Na4HgAs2 (R-3m)

This crystal was derived from Na4HgP2 (R-3m) by replacing P by As.

How was it computed?
Structure relaxed by r2SCAN in our DFT code. Also run on that structure: the hybrid PBE0 (VASP). Relaxed separately: PBEsol (our DFT code) and the machine-learned potential PET-OMat-S.

Computing times, on virtual CPUs of a shared Intel Xeon (Granite Rapids) server
Method | k-points | One run
r2SCAN (our DFT code) | 6×6×6 | 85 s on 1 CPU
PBEsol (our DFT code) | 6×6×6 | 42 s on 1 CPU
mBJ (VASP) | 6×6×6 | not given
PBE0 (VASP) | 3×3×3 | not given
PET-OMat-S | n/a | under 1 s on 1 CPU
One run is the wall time to compute the 7-atom cell from scratch, at fixed geometry with those k-points, plus any analysis of its bands, orbitals and charges, which differs between methods.

Spin-orbit coupling is left out of the properties listed below, though the crystal holds Hg.

Where are the atoms?
The crystal is trigonal (R-3m). Its primitive cell in JSON:
{"lattice_angstrom": [[2.5446, 4.4074, 0.0], [5.0892, 0.0, 0.0], [-2.5446, -1.4691, -8.7642]], "species": ["Na", "Na", "Na", "Na", "As", "As", "Hg"], "fractional": [[0.2074, 0.2074, 0.6221], [0.4019, 0.4019, 0.2056], [0.7926, 0.7926, 0.3779], [0.5981, 0.5981, 0.7944], [0.9055, 0.9055, 0.7165], [0.0945, 0.0945, 0.2835], [0.0, 0.0, 0.0]]}

What does the calculation predict?
Property | r2SCAN | PBE0 | PBEsol | PET-OMat-S
Band gap (eV) | 0.95 | 1.83 | 0.52 | n/a
Formation energy (eV/atom) | −0.522 | n/a | −0.377 | −0.406
Volume per atom (Å³) | 28.08 | n/a | 27.91 | 28.98
Bulk modulus (GPa) | n/a | n/a | 22 | 21
Harmonic-mean electron mass (m_e) | 0.199 | n/a | 0.168 | n/a
Harmonic-mean hole mass (m_e) | 0.68 | n/a | 0.58 | n/a

In r2SCAN the gap is indirect; the valence edge is mainly As p; the conduction edge is mainly Na s and As s. mBJ in the program VASP disagrees on the harmonic-mean hole mass, giving 0.96 m_e.

What is known of its stability?
At 0 K, r2SCAN finds no imaginary vibration at the zone centre.